Relaxed structures: BiSbSeTe2

Biaxial strain was applied to BiSbSeTe2 in the (001) plane. Positive strain is tensile. Indices refer to the conventional cell of the ordered crystal (Cm). The atoms and the rest of the lattice relaxed, so that the only stress is the imposed one.

BiSbSeTe2 (Cm), relaxed in r2SCAN+D3(BJ) (VASP):
{"group": "Cm", "cell": {"a": 20.505, "b": 4.254, "c": 7.363, "beta": 97.17}, "sites": [["Bi", "2a", 0.0943, 0, 0.686], ["Bi", "2a", 0.0975, 0.5, 0.2113], ["Sb", "2a", 0.4023, 0, 0.7947], ["Sb", "2a", 0.4093, 0.5, 0.3101], ["Se", "2a", 0.1742, 0, 0.3944], ["Se", "2a", 0.4986, 0, 0.4993], ["Te", "2a", 0.1799, 0.5, 0.8928], ["Te", "2a", 0.3187, 0.5, 0.6004], ["Te", "2a", 0.3257, 0, 0.112], ["Te", "2a", 0.4995, 0.5, 0.999]]}

BiSbSeTe2 (Cm), relaxed in PBE+D3(BJ) (GPAW):
{"group": "Cm", "cell": {"a": 19.776, "b": 4.242, "c": 7.343, "beta": 97.33}, "sites": [["Bi", "2a", 0.3997, 0, 0.7872], ["Bi", "2a", 0.4034, 0.5, 0.3136], ["Sb", "2a", 0.0936, 0, 0.6907], ["Sb", "2a", 0.1004, 0.5, 0.2071], ["Se", "2a", 0.0018, 0.5, 0.4998], ["Se", "2a", 0.3184, 0.5, 0.6039], ["Te", "2a", 0.0004, 0, 0.0013], ["Te", "2a", 0.1807, 0.5, 0.8892], ["Te", "2a", 0.1878, 0, 0.4024], ["Te", "2a", 0.3137, 0, 0.1048]]}

BiSbSeTe2 (Cm), +1.5% biaxial strain in the (001) plane, relaxed in r2SCAN+D3(BJ) (VASP):
{"group": "Cm", "cell": {"a": 20.812, "b": 4.318, "c": 7.299, "beta": 98.01}, "sites": [["Bi", "2a", 0.0937, 0, 0.6868], ["Bi", "2a", 0.0963, 0.5, 0.2118], ["Sb", "2a", 0.4032, 0, 0.7935], ["Sb", "2a", 0.4105, 0.5, 0.3097], ["Se", "2a", 0.1718, 0, 0.3961], ["Se", "2a", 0.4988, 0, 0.4995], ["Te", "2a", 0.178, 0.5, 0.895], ["Te", "2a", 0.3206, 0.5, 0.5986], ["Te", "2a", 0.328, 0, 0.1099], ["Te", "2a", 0.4993, 0.5, 0.9991]]}

BiSbSeTe2 (Cm), +1.5% biaxial strain in the (001) plane, relaxed in PBE+D3(BJ) (GPAW):
{"group": "Cm", "cell": {"a": 20.073, "b": 4.306, "c": 7.262, "beta": 98.16}, "sites": [["Bi", "2a", 0.0962, 0, 0.6872], ["Bi", "2a", 0.0993, 0.5, 0.2129], ["Sb", "2a", 0.4001, 0, 0.7917], ["Sb", "2a", 0.4074, 0.5, 0.3093], ["Se", "2a", 0.1795, 0, 0.3972], ["Se", "2a", 0.4984, 0, 0.5005], ["Te", "2a", 0.1849, 0.5, 0.8968], ["Te", "2a", 0.3136, 0.5, 0.5962], ["Te", "2a", 0.3213, 0, 0.1095], ["Te", "2a", 0.4993, 0.5, 0.9987]]}

BiSbSeTe2 (Cm), +3% biaxial strain in the (001) plane, relaxed in r2SCAN+D3(BJ) (VASP):
{"group": "Cm", "cell": {"a": 21.121, "b": 4.382, "c": 7.243, "beta": 99.21}, "sites": [["Bi", "2a", 0.405, 0, 0.7856], ["Bi", "2a", 0.4069, 0.5, 0.3104], ["Sb", "2a", 0.0883, 0, 0.6927], ["Sb", "2a", 0.096, 0.5, 0.2099], ["Se", "2a", 0.001, 0.5, 0.5004], ["Se", "2a", 0.3307, 0.5, 0.5989], ["Te", "2a", 0.001, 0, 0.0008], ["Te", "2a", 0.1697, 0.5, 0.8955], ["Te", "2a", 0.1775, 0, 0.4065], ["Te", "2a", 0.324, 0, 0.0992]]}

BiSbSeTe2 (Cm), +3% biaxial strain in the (001) plane, relaxed in PBE+D3(BJ) (GPAW):
{"group": "Cm", "cell": {"a": 20.371, "b": 4.37, "c": 7.189, "beta": 99.12}, "sites": [["Bi", "2a", 0.4018, 0, 0.7862], ["Bi", "2a", 0.4042, 0.5, 0.3112], ["Sb", "2a", 0.0915, 0, 0.6914], ["Sb", "2a", 0.0992, 0.5, 0.2103], ["Se", "2a", 0.0013, 0.5, 0.4991], ["Se", "2a", 0.3229, 0.5, 0.6006], ["Te", "2a", 0.0011, 0, 0.0016], ["Te", "2a", 0.1765, 0.5, 0.893], ["Te", "2a", 0.1848, 0, 0.4064], ["Te", "2a", 0.3168, 0, 0.1002]]}

BiSbSeTe2 (Cm), +4.5% biaxial strain in the (001) plane, relaxed in r2SCAN+D3(BJ) (VASP):
{"group": "Cm", "cell": {"a": 21.433, "b": 4.446, "c": 7.193, "beta": 100.84}, "sites": [["Bi", "2a", 0.4062, 0, 0.7805], ["Bi", "2a", 0.4076, 0.5, 0.3052], ["Sb", "2a", 0.0873, 0, 0.6972], ["Sb", "2a", 0.095, 0.5, 0.2158], ["Se", "2a", 0.0007, 0.5, 0.5003], ["Se", "2a", 0.3329, 0.5, 0.5898], ["Te", "2a", 0.0012, 0, 0.0009], ["Te", "2a", 0.1675, 0.5, 0.9051], ["Te", "2a", 0.1756, 0, 0.4161], ["Te", "2a", 0.3259, 0, 0.0892]]}

BiSbSeTe2 (Cm), +4.5% biaxial strain in the (001) plane, relaxed in PBE+D3(BJ) (GPAW):
{"group": "Cm", "cell": {"a": 20.669, "b": 4.433, "c": 7.124, "beta": 100.35}, "sites": [["Bi", "2a", 0.403, 0, 0.7835], ["Bi", "2a", 0.4047, 0.5, 0.308], ["Sb", "2a", 0.0904, 0, 0.6936], ["Sb", "2a", 0.0984, 0.5, 0.2141], ["Se", "2a", 0.001, 0.5, 0.4986], ["Se", "2a", 0.3253, 0.5, 0.5957], ["Te", "2a", 0.0015, 0, 0.0019], ["Te", "2a", 0.1741, 0.5, 0.8983], ["Te", "2a", 0.183, 0, 0.412], ["Te", "2a", 0.3186, 0, 0.0942]]}

BiSbSeTe2 (Cm), +4.5% biaxial strain in the (001) plane, other dimensions held, relaxed in r2SCAN+D3(BJ) (VASP):
{"group": "Cm", "cell": {"a": 21.428, "b": 4.446, "c": 7.368, "beta": 97.51}, "sites": [["Bi", "2a", 0.0909, 0, 0.6819], ["Bi", "2a", 0.0924, 0.5, 0.207], ["Sb", "2a", 0.4071, 0, 0.7995], ["Sb", "2a", 0.4136, 0.5, 0.3138], ["Se", "2a", 0.1639, 0, 0.3869], ["Se", "2a", 0.4989, 0, 0.4985], ["Te", "2a", 0.1709, 0.5, 0.8857], ["Te", "2a", 0.3283, 0.5, 0.6097], ["Te", "2a", 0.3347, 0, 0.1174], ["Te", "2a", 0.4993, 0.5, 0.9997]]}

BiSbSeTe2 (Cm), +4.5% biaxial strain in the (001) plane, other dimensions held, relaxed in PBE+D3(BJ) (GPAW):
{"group": "Cm", "cell": {"a": 20.666, "b": 4.433, "c": 7.349, "beta": 97.66}, "sites": [["Bi", "2a", 0.0935, 0, 0.6834], ["Bi", "2a", 0.0959, 0.5, 0.2084], ["Sb", "2a", 0.4044, 0, 0.7969], ["Sb", "2a", 0.41, 0.5, 0.3127], ["Se", "2a", 0.1714, 0, 0.3889], ["Se", "2a", 0.4984, 0, 0.5], ["Te", "2a", 0.1779, 0.5, 0.8884], ["Te", "2a", 0.3213, 0.5, 0.6066], ["Te", "2a", 0.3279, 0, 0.1156], ["Te", "2a", 0.4992, 0.5, 0.999]]}
